Relaxed structures: LaIrPdSb2

Superlattices of LaIrPdSb2 and LaFePdSb2 were built with (100) interfaces. Each has n planes of Ir and then n of Fe, and n was varied. Indices refer to the conventional cell of the ordered crystal (P4/nmm). Each stands free: its atoms and lattice relaxed, so the two kinds of layer share one in-plane lattice. The two pure crystals are given unstrained, in the same structure.

La2FeIrPd2Sb4 (P4mm), 1 + 1 superlattice, relaxed in PBEsol (VASP):
{"group": "P4mm", "cell": {"a": 4.551, "c": 10.217}, "sites": [["Fe", "1a", 0, 0, 0.6134], ["Ir", "1b", 0.5, 0.5, 0.3829], ["La", "1a", 0, 0, 0.252], ["La", "1b", 0.5, 0.5, 0.7531], ["Pd", "2c", 0, 0.5, 0.9958], ["Sb", "1a", 0, 0, 0.8529], ["Sb", "1b", 0.5, 0.5, 0.1322], ["Sb", "2c", 0, 0.5, 0.5109]]}

La2FeIrPd2Sb4 (P21/m), 2 + 2 superlattice, relaxed in PBEsol (VASP):
{"group": "P2_1/m", "cell": {"a": 9.104, "b": 4.553, "c": 10.215, "beta": 90.31}, "sites": [["Fe", "2e", 0.3769, 0.25, 0.6121], ["Ir", "2e", 0.1245, 0.75, 0.3807], ["La", "2e", 0.1234, 0.75, 0.7502], ["La", "2e", 0.3699, 0.25, 0.2503], ["Pd", "2e", 0.1389, 0.25, 0.9951], ["Pd", "2e", 0.3776, 0.75, 0.995], ["Sb", "2e", 0.1226, 0.75, 0.1289], ["Sb", "2e", 0.1324, 0.25, 0.5052], ["Sb", "2e", 0.3812, 0.75, 0.5052], ["Sb", "2e", 0.3815, 0.25, 0.8503]]}

LaFePdSb2 (P4/nmm), relaxed in PBEsol (VASP):
{"group": "P4/nmm", "origin": 2, "cell": {"a": 4.518, "c": 10.063}, "sites": [["Fe", "2c", 0.25, 0.25, 0.387], ["La", "2c", 0.25, 0.25, 0.7467], ["Pd", "2a", 0.25, 0.75, 0], ["Sb", "2b", 0.25, 0.75, 0.5], ["Sb", "2c", 0.25, 0.25, 0.1454]]}
